Tetragonal InB2N2P from first principles

This crystal was derived from AlB2N2P (I-4m2; itself made from BN by substitution) by replacing Al by In.

How was it computed?
Quantum ESPRESSO relaxed the cell in PBEsol, with PseudoDojo 0.4.1 norm-conserving PBEsol pseudopotentials, cutoffs of 80 Ry for the orbitals and 320 Ry for the density, and Gaussian smearing of 0.02 eV. A copy was also relaxed with the machine-learned potential MACE-MPA-0.

Computing times, on virtual CPUs of a shared server
Method | k-points | One run
PBEsol (Quantum ESPRESSO) | 9×9×9 | 5.6 min on 1 CPU
r2SCAN+rVV10 (VASP) | 9×9×9 | not given
MACE-MPA-0 | n/a | under 1 s on 1 CPU
One run is the wall time to compute the 6-atom cell from scratch, at fixed geometry with those k-points, plus any analysis of its bands, orbitals and charges, which differs between methods.

The formation energy's elemental references include orthorhombic P. A mobility here is the drift mobility that phonons alone allow, with no impurities, defects or alloy disorder; a Hall mobility can be 0.6 to 2 times that. It is from the Boltzmann equation at the PBEsol geometry, with bands fitted to a separate HSE06 run and spin–orbit coupling added. The phonons and couplings are PBE's, but their electric fields are screened by a lower permittivity, from a rule tuned to measured ones. In tests it was 0.7 to 1.1 times the highest measured mobility for the purest crystals (Si, Ge, GaAs and InP), and 0.5 to 3 times it for most others. A change of under about 10% can be numerical.

Where are the atoms?
The crystal is tetragonal (I-4m2). Its primitive cell in fractional coordinates:
a, b, c = 3.041, 3.041, 7.248 Å; α, β, γ = 102.11°, 77.89°, 90°
B 0.335 0.665 0.33
B 0.665 0.335 0.67
N 0.3922 0.1078 0.2156
N 0.1078 0.3922 0.7844
In 0 0 0
P 0.75 0.75 0.5

What is known of its stability?
At 0 K, PBEsol finds no imaginary vibration at the zone centre.

What does the calculation predict?
Formation energy (eV/atom): PBEsol gives −0.080, MACE-MPA-0 gives −0.095
Volume per atom (Å³): PBEsol gives 10.67, MACE-MPA-0 gives 10.62
Electron mobility at 300 K (mean over directions), in cm²/(V s): PBEsol gives 260

It has no band gap in PBEsol. r2SCAN+rVV10 in the program VASP disagrees on the band gap, giving 0.26 eV.